Sn4SeS5 (Pm)

Sn4SeS5 was derived from Sn2Se3 (R-3m) by replacing 83.3% of the Se by S in an ordered pattern.

How was it computed?
We optimised the atoms and lattice with plane-wave r2SCAN+D3(BJ), keeping the symmetry. We then ran the hybrid HSE12s on the result. For comparison we relaxed it with rVV10.

Computing times, on virtual CPUs of a shared AMD EPYC server
Method | k-points | One run
r2SCAN+D3(BJ) | 11×6×5 | 5 min on 1 CPU
rVV10 | 11×6×5 | 2.6 min on 1 CPU
HSE12s | 10×6×5 | 2.2 min on 12 CPUs
One run is the wall time to compute the 10-atom cell from scratch, at fixed geometry with those k-points, plus any analysis of its bands, orbitals and charges, which differs between methods.

The formation energy's elemental references include the S8 molecule. HSE12s tends to make a metal's bands too wide and its moments too large, so a GGA is often nearer to measurement. HSE12s is a refit of the screened hybrid HSE06, with more exact exchange of half the range. The density of states is a broadened average over interpolated bands, and can be 20% or more from the value at the Fermi level itself.

Where are the atoms?
data_Sn4SeS5
_symmetry_space_group_name_H-M 'Pm'
_symmetry_Int_Tables_number 6
_cell_length_a 6.712
_cell_length_b 3.871
_cell_length_c 9.334
_cell_angle_alpha 90
_cell_angle_beta 103.73
_cell_angle_gamma 90
loop_
_atom_site_label
_atom_site_fract_x
_atom_site_fract_y
_atom_site_fract_z
S1 0.0003 0 0.9995
S2 0.4995 0.5 0.9996
S3 0.7782 0 0.3386
S4 0.2794 0.5 0.3372
Se1 0.2161 0 0.6484
S5 0.7236 0.5 0.6673
Sn1 0.1025 0.5 0.8152
Sn2 0.6075 0 0.8153
Sn3 0.8958 0.5 0.1901
Sn4 0.3971 0 0.1889

What does the calculation predict?
Property | r2SCAN+D3(BJ) | HSE12s | rVV10
Formation energy (eV/atom) | −0.503 | n/a | −0.484
Volume per atom (Å³) | 23.56 | n/a | 24.57
Density of states within 0.4 eV of E_F (states/eV per atom) | 0.31 | 0.26 | 0.43

It has no band gap in r2SCAN+D3(BJ), and the states at the Fermi level are mainly S p and Sn s. It has none in HSE12s either. The hybrid HSE06+D3(BJ) in a DFT program has no result, as its relaxation didn't settle in 14 steps.

What is known of its stability?
At 0 K, r2SCAN+D3(BJ) finds no imaginary vibration at the zone centre.